Crystal record: Mg4S2SeTe (R3m)

This crystal was modelled from Zn4S2SeTe (R3m; itself made from ZnS by substitution) by replacing Zn by Mg.

Method
Structure relaxed by PBE in the program VASP. Relaxed separately: the machine-learned potential PET-OMAD-S.

Computing times, on virtual CPUs of a shared server
Method | k-points | One run
PBE (VASP) | 10×10×10 | 5.8 min on 2 CPUs
PET-OMAD-S | n/a | under 1 s on 1 CPU
One run is the wall time to compute the 8-atom cell from scratch, at fixed geometry with those k-points, plus any analysis of its bands, orbitals and charges, which differs between methods.

Spin-orbit coupling is left out of the properties listed below, though the crystal holds Te. The formation energy's elemental references include the S8 molecule.

Properties
Property | Method and value
Band gap (eV) | PBE gives 1.34
Formation energy (eV/atom) | PBE gives −1.199, PET-OMAD-S gives −1.182
Volume per atom (Å³) | PBE gives 26.57, PET-OMAD-S gives 25.87
Bulk modulus (GPa) | PET-OMAD-S gives 47
Harmonic-mean electron mass (m_e) | PBE gives 0.226
Harmonic-mean hole mass (m_e) | PBE gives 0.47

In PBE the gap is direct; the valence edge is mainly Te p.

Stability
At 0 K, PET-OMAD-S finds no imaginary vibration in a supercell of 32 atoms.

Structure
data_Mg4S2SeTe
_symmetry_space_group_name_H-M 'R3m'
_symmetry_Int_Tables_number 160
_cell_length_a 4.211
_cell_length_b 4.211
_cell_length_c 41.536
_cell_angle_alpha 90
_cell_angle_beta 90
_cell_angle_gamma 120
loop_
_atom_site_label
_atom_site_fract_x
_atom_site_fract_y
_atom_site_fract_z
S1 0 0 0.5679
S2 0 0 0.3111
Mg1 0 0 0.995
Mg2 0 0 0.7453
Mg3 0 0 0.5087
Mg4 0 0 0.2518
Se1 0 0 0.0575
Te1 0 0 0.8127